Relaxed structures: SrAuGa2Sn

Films of SrAuGa2Sn with (100) faces were cut to different thicknesses. Each has the bulk's composition, and bare surfaces. Indices refer to the conventional cell of the ordered crystal (Imm2). On the tetragonal axes of the simpler crystal in which Ga and Au aren't told apart, (100) is of the type {100}. The in-plane lattice was held at the bulk's, and all atoms relaxed.

SrAuGa2Sn (Imm2), relaxed in r2SCAN (VASP):
{"group": "Imm2", "cell": {"a": 4.389, "b": 4.653, "c": 11.343}, "sites": [["Au", "2a", 0, 0, 0.3872], ["Ga", "2a", 0, 0, 0.6092], ["Ga", "2b", 0, 0.5, 0.7474], ["Sn", "2b", 0, 0.5, 0.2561], ["Sr", "2a", 0, 0, 0.0051]]}

The (100) surface of SrAuGa2Sn (Imm2), 4.4 Å film, relaxed in r2SCAN (VASP):
10
Lattice="4.6543 0 0 0 11.3438 0 0 0 15.1755" pbc="T T F"
Sn 0 2.798 6.243
Ga 0 8.533 6.48
Sr 2.327 5.735 6.57
Au 2.327 1.222 6.708
Ga 2.327 10.014 6.683
Ga 0 4.342 8.492
Au 0 6.894 8.467
Sr 0 0.063 8.605
Ga 2.327 2.861 8.695
Sn 2.327 8.47 8.933

The (100) surface of SrAuGa2Sn (Imm2), 4.4 Å film, relaxed in PBEsol (VASP):
10
Lattice="4.6299 0 0 0 11.2606 0 0 0 15.1755" pbc="T T F"
Sn 0 2.774 6.334
Ga 0 8.469 6.407
Sr 2.315 5.625 6.614
Ga 2.315 9.976 6.591
Au 2.315 1.25 6.755
Au 0 6.881 8.42
Ga 0 4.346 8.584
Sr 0 11.256 8.562
Ga 2.315 2.839 8.769
Sn 2.315 8.404 8.841

The (100) surface of SrAuGa2Sn (Imm2), 6.5 Å film, relaxed in r2SCAN (VASP):
15
Lattice="4.6543 0 0 0 11.3438 0 0 0 17.351" pbc="T T F"
Ga 2.327 10.034 6.286
Sn 0 2.696 6.386
Ga 0 8.549 6.353
Sr 2.327 5.685 6.591
Au 2.327 1.22 6.722
Ga 2.327 3.009 8.676
Ga 0 4.388 8.676
Au 0 6.984 8.676
Sn 2.327 8.568 8.676
Sr 0 11.265 8.676
Au 2.327 1.22 10.629
Sr 2.327 5.685 10.76
Sn 0 2.696 10.965
Ga 0 8.549 10.998
Ga 2.327 10.034 11.065

The (100) surface of SrAuGa2Sn (Imm2), 6.5 Å film, relaxed in PBEsol (VASP):
15
Lattice="4.6299 0 0 0 11.2606 0 0 0 17.351" pbc="T T F"
Ga 2.315 9.983 6.293
Sn 0 2.673 6.374
Ga 0 8.488 6.406
Sr 2.315 5.614 6.626
Au 2.315 1.228 6.712
Ga 2.315 2.964 8.676
Ga 0 4.344 8.676
Au 0 6.924 8.676
Sn 2.315 8.505 8.676
Sr 0 11.205 8.676
Au 2.315 1.228 10.639
Sr 2.315 5.614 10.725
Ga 0 8.488 10.945
Sn 0 2.673 10.977
Ga 2.315 9.983 11.058

The (100) surface of SrAuGa2Sn (Imm2), 8.7 Å film, relaxed in r2SCAN (VASP):
20
Lattice="4.6543 0 0 0 11.3438 0 0 0 19.5265" pbc="T T F"
Sn 0 2.704 6.263
Ga 2.327 10 6.293
Ga 0 8.645 6.351
Sr 2.327 5.63 6.543
Au 2.327 1.195 6.716
Ga 0 4.366 8.516
Au 0 6.963 8.514
Sr 0 -0.001 8.706
Ga 2.327 2.913 8.658
Sn 2.327 8.516 8.672
Sr 2.327 5.671 10.821
Sn 0 2.845 10.855
Ga 0 8.585 10.869
Au 2.327 1.291 11.012
Ga 2.327 10.038 11.011
Au 0 6.867 12.811
Sr 0 11.302 12.984
Ga 2.327 2.973 13.176
Ga 0 4.328 13.234
Sn 2.327 8.376 13.264

The (100) surface of SrAuGa2Sn (Imm2), 8.7 Å film, relaxed in PBEsol (VASP):
20
Lattice="4.6299 0 0 0 11.2606 0 0 0 19.5265" pbc="T T F"
Sn 0 2.682 6.306
Ga 2.315 10.012 6.258
Ga 0 8.59 6.401
Sr 2.315 5.491 6.616
Au 2.315 1.243 6.717
Au 0 6.89 8.521
Ga 0 4.314 8.579
Sn 2.315 8.46 8.593
Sr 0 0.022 8.726
Ga 2.315 2.855 8.734
Sr 2.315 5.652 10.8
Ga 0 8.486 10.793
Sn 0 2.83 10.933
Ga 2.315 9.944 10.948
Au 2.315 1.26 11.005
Au 0 6.873 12.809
Sr 0 11.121 12.91
Ga 2.315 2.96 13.126
Sn 2.315 8.312 13.22
Ga 0 4.382 13.268
